Computed properties of Cd6S5Se (P-4m2)

The starting structure is that of CdS (F-43m), with 1/6 of the S replaced by Se in one ordered arrangement.

The geometry is from PBEsol (our DFT code, 420 eV cutoff) under symmetry constraints. Single-point runs followed with the hybrid HSE06+D3(BJ) (our DFT code) and revTPSS (VASP). Values from the machine-learned potential PET-OMAD-S+D3(BJ) follow a separate relaxation.

Computing times, on virtual CPUs of a shared Intel Xeon (Granite Rapids) server
Method | k-points | One run
PBEsol (our DFT code) | 6×6×2 | 3.2 min on 1 CPU
revTPSS (VASP) | 6×6×2 | not given
HSE06+D3(BJ) (our DFT code) | 3×3×1 | 4.1 min on 1 CPU
PET-OMAD-S+D3(BJ) | n/a | under 1 s on 1 CPU
One run is the wall time to compute the 12-atom cell from scratch, at fixed geometry with those k-points, plus any analysis of its bands, orbitals and charges, which differs between methods.

The formation energy's elemental references include the S8 molecule.

The crystal is tetragonal (P-4m2). Its primitive cell in POSCAR format:
Cd6S5Se
1.0
4.151 0 0
0 4.151 0
0 0 17.5787
S Se Cd
5 1 6
Direct
0.5 0.5 0
0 0 0.1637
0.5 0.5 0.3275
0.5 0.5 0.6725
0 0 0.8363
0 0 0.5
0.5 0 0.7545
0 0.5 0.9182
0.5 0 0.0818
0 0.5 0.2455
0.5 0 0.4096
0 0.5 0.5904

Property | Method and value
Band gap (eV) | PBEsol gives 0.86, HSE06+D3(BJ) gives 2.00, revTPSS gives 1.13
Formation energy (eV/atom) | PBEsol gives −0.628, PET-OMAD-S+D3(BJ) gives −0.632
Volume per atom (Å³) | PBEsol gives 25.24, PET-OMAD-S+D3(BJ) gives 24.54
Bulk modulus (GPa) | PBEsol gives 60, PET-OMAD-S+D3(BJ) gives 63
Harmonic-mean electron mass (m_e) | PBEsol gives 0.099
Harmonic-mean hole mass (m_e) | PBEsol gives 0.26

In PBEsol the gap is direct; the valence edge is mainly S p and Se p; the conduction edge is mainly Cd s and S s.

At 0 K, PBEsol finds no imaginary vibration at the zone centre.